Ni2Te2O9 (Fdd2)

The starting structure is that of Te2V2O9 (Fdd2), with V replaced by Ni.

VASP relaxed the atoms and the lattice in PBE+U, with PBE PAW potentials (O, Ni_pv, Te), a 520 eV cutoff, Gaussian smearing of 0.05 eV, U = 6.2 eV on Ni d and 5×5×5 k-points along the computed cell's own vectors. r2SCAN was run once at that geometry, with no U, from the same starting spins. The spins are collinear and spin–orbit coupling is left out, so no moment has an orbital part. An atom's moment is the part within a sphere round it, so the atoms' moments needn't add up to the cell's. In a test, such moments on V to Ni lay typically 0.2 to 0.4 μB from measured ordered moments. In a test, a search of spin orders like the one below ended with antiparallel spins for three in four known antiferromagnets, and with parallel ones for seven in eight ferromagnets.

Computing times, on virtual CPUs of a shared Intel Xeon server
Method | k-points | Work | Runs | Total CPU time
PBE+U (VASP) | 5×5×5 | 1 cell of 26 atoms, relaxed | 12 | 28 h
r2SCAN (VASP) | 5×5×5 | 1 cell of 26 atoms, fixed geometry | 1 | 4.1 h
A total includes any relaxation, mostly from another method's geometry, and further runs for band edges, spin states, other properties or references, whose cells and meshes can differ.

The atoms moved far, or the cell changed much in shape, as it relaxed. So its bonds may not be those of the starting structure. In a metal, r2SCAN tends to overstate moments. The PBE+U formation energy is against the pure elements, each relaxed by the same method but with no U on Ni. It includes the fitted corrections of Wang et al. (2021) that the Materials Project uses: −0.687 eV for each O and −2.541 eV for each Ni. In a test on known compounds, such values lay typically 0.05 eV per atom from measured enthalpies, and over 0.18 in one case of ten. It doesn't show whether the crystal is stable against other compounds.

The crystal is orthorhombic (Fdd2). Its 26-atom cell in POSCAR format:
Ni2Te2O9
1.0
-3.5559 0 -3.2635
3.5559 0 -3.2635
-3.5559 -14.2859 0
O Ni Te
18 4 4
Direct
0.16 0.3916 0.9027
0.8127 0.2389 0.5973
0.2389 0.8127 0.4027
0.274 0.274 0.5
0.2606 0.2643 0.2936
0.3916 0.16 0.0973
0.7238 0.4348 0.4048
0.8146 0.3579 0.2044
0.78 0.8786 0.9048
0.7207 0.3043 0.7936
0.9034 0.769 0.7044
0.2643 0.2606 0.7064
0.524 0.524 0
0.8786 0.78 0.0952
0.3043 0.7207 0.2064
0.4348 0.7238 0.5952
0.3579 0.8146 0.7956
0.769 0.9034 0.2956
0.5889 0.0098 0.6902
0.0291 0.0697 0.8098
0.0697 0.0291 0.1902
0.0098 0.5889 0.3098
0.5942 0.5071 0.1286
0.1284 0.4728 0.6286
0.5071 0.5942 0.8714
0.4728 0.1284 0.3714

Spin moments in μB, in the same order of atoms:
PBE+U: −0.19 −0.19 −0.19 −0.36 −0.02 −0.19 −0.16 −0.05 −0.16 −0.02 −0.05 −0.02 −0.36 −0.16 −0.02 −0.16 −0.05 −0.05 1.65 1.65 1.65 1.65 0.05 0.05 0.05 0.05
r2SCAN: −0.10 −0.10 −0.10 −0.33 0.02 −0.10 −0.10 0.02 −0.10 0.02 0.02 0.02 −0.33 −0.10 0.02 −0.10 0.02 0.02 1.30 1.30 1.30 1.30 0.06 0.06 0.06 0.06

Net spin moment of the 26-atom cell: PBE+U gives 4.00 μB, r2SCAN gives 4.00 μB
Formation energy: PBE+U gives −1.039 eV/atom
Volume: PBE+U gives 12.75 Å³ per atom

In PBE+U the state given has antiparallel spins that don't cancel, and no gap or one of under 0.1 eV. Its spins started with sizes of 3 μB on Ni. The crystal was first relaxed from a start with parallel spins, and two other patterns of signs were then tried at that geometry. The first state is the one given. The nearest other had antiparallel spins that cancel, and lay 30 meV per atom of Ni above it. An order that wasn't tried may lie lower. The relaxation kept the symmetry of the atoms and their starting spins. Any distortions of under 0.02 Å were then averaged out.